Relaxed structures: Sb4SSe5

One point defect at a time was put into a sheet of Sb4SSe5: Se vacancy (site 1 of 3); S-on-Se antisite (site 1 of 3); Se vacancy (site 2 of 3). The perfect cell has 20 atoms. Its lattice was held, and the atoms relaxed.

A neutral Se vacancy (site 1 of 3) in a sheet of Sb4SSe5, 20-atom cell, spin-polarized, relaxed in PBEsol (VASP):
19
Lattice="-6.882 -3.9754 0 6.882 -3.9754 0 0 0 19.3809" pbc="T T F"
Se 4.592 -3.975 6.305
Se 1.148 -5.987 6.406
Se 1.148 -1.964 6.406
Se -2.34 -3.975 6.591
Sb -1.126 -6.079 7.951
Sb -4.687 -3.975 8.042
Sb 2.321 -3.975 7.955
Sb -1.126 -1.872 7.951
Se 0 -3.975 9.69
S -3.441 -1.988 9.69
S 3.441 -1.988 9.69
Sb 4.687 -3.975 11.339
Sb 1.126 -6.079 11.43
Sb -2.321 -3.975 11.426
Sb 1.126 -1.872 11.43
Se 2.34 -3.975 12.79
Se -1.148 -5.987 12.975
Se -1.148 -1.964 12.975
Se -4.592 -3.975 13.076

A neutral S-on-Se antisite (site 1 of 3) in a sheet of Sb4SSe5, 20-atom cell, relaxed in PBEsol (VASP):
20
Lattice="-6.882 -3.9754 0 6.882 -3.9754 0 0 0 19.3809" pbc="T T F"
Se 4.589 -3.975 6.294
Se 1.154 -5.974 6.378
Se -2.306 -3.975 6.378
Se 1.154 -1.977 6.378
Sb -1.162 -5.989 7.905
Sb 2.325 -3.975 7.905
Sb -1.162 -1.961 7.905
Sb -4.587 -3.975 7.976
Se 0 -3.975 9.69
S -3.441 -1.988 9.69
S 3.441 -1.988 9.69
S 0 0 9.69
Sb 4.587 -3.975 11.405
Sb 1.162 -5.989 11.476
Sb -2.325 -3.975 11.476
Sb 1.162 -1.961 11.476
Se -1.154 -5.974 13.003
Se 2.306 -3.975 13.003
Se -1.154 -1.977 13.003
Se -4.589 -3.975 13.087

A neutral Se vacancy (site 2 of 3) in a sheet of Sb4SSe5, 20-atom cell, relaxed in PBEsol (VASP):
19
Lattice="-6.882 -3.9754 0 6.882 -3.9754 0 0 0 19.3809" pbc="T T F"
Se -2.282 -3.975 6.341
Se 1.15 -5.95 6.419
Se 1.15 -2.001 6.419
Sb -4.569 -3.975 7.843
Sb -1.233 -6.044 7.902
Sb -1.233 -1.907 7.902
Sb 2.469 -3.975 7.952
Se -0.006 -3.975 9.591
S 3.452 -5.931 9.704
Se 6.875 -3.975 9.705
S 3.452 -2.02 9.704
Sb -2.306 -3.975 11.449
Sb 4.549 -3.975 11.427
Sb 1.162 -5.947 11.531
Sb 1.162 -2.004 11.531
Se -1.16 -5.943 12.992
Se -4.582 -3.975 13.047
Se -1.16 -2.008 12.992
Se 2.293 -3.975 13.081
